Crystal record: TiHf2NbO8 (C222)

The starting structure is that of TiO2 (I4_1/amd), with 1/2 of the Ti replaced by Hf and 1/4 of the Ti replaced by Nb in one ordered arrangement.

We optimised the atoms and lattice with plane-wave r2SCAN in our DFT code, keeping the symmetry. We then ran the hybrid HSE06 (our DFT code) on the result. For comparison we relaxed it with PBEsol (our DFT code) and the machine-learned potential MACE-MPA-0.

Computing times, on virtual CPUs of a shared AMD EPYC server
Method | k-points | One run
r2SCAN (our DFT code) | 7×7×6 | 1.8 min on 2 CPUs
r2SCAN (VASP) | 7×7×6 | not given
PBEsol (our DFT code) | 7×7×6 | 2.3 min on 1 CPU
r2SCAN+D3(BJ) (our DFT code) | 7×7×6 | 73 s on 2 CPUs
HSEsol (our DFT code) | 4×4×4 | 81 s on 4 CPUs
HSE06 (our DFT code) | 7×7×6 | 64 s on 16 CPUs
MACE-MPA-0 | n/a | under 1 s on 1 CPU
One run is the wall time to compute the 12-atom cell from scratch, at fixed geometry with those k-points, plus any analysis of its bands, orbitals and charges, which differs between methods.

The density of states is a broadened average over interpolated bands, and can be 20% or more from the value at the Fermi level itself. The spins were started parallel, and another order may lie lower.

Orthorhombic, C222 (No. 21), with a = 5.588 Å, b = 10.244 Å, c = 5.582 Å
O 4h (0, 0.3041, 1/2), 8l (0.243, 0.0428, 0.756), 4g (0, 0.2010, 0)
Ti 2c (0, 1/2, 1/2)
Nb 2a (0, 0, 0)
Hf 4k (1/4, 1/4, 0.745)

Property | Method and value
Band gap (eV) | r2SCAN gives 0.21, HSE06 gives 1.56, PBEsol gives 0.00
Formation energy (eV/atom) | r2SCAN gives −3.382
Spin moment per atom (μB) | r2SCAN gives 0.08, HSE06 gives 0.08, PBEsol gives 0.02
Volume per atom (Å³) | r2SCAN gives 13.31, MACE-MPA-0 gives 13.49
Density of states within 0.4 eV of E_F (states/eV per atom) | PBEsol gives 0.58

The r2SCAN gap is so narrow that the bands may be crossed or inverted. PBEsol+DMFT in the program w2dynamics has no result, as its self-consistent loop didn't settle.

At 0 K, MACE-MPA-0 finds it unstable, with imaginary vibration at the zone centre (down to 35i cm⁻¹).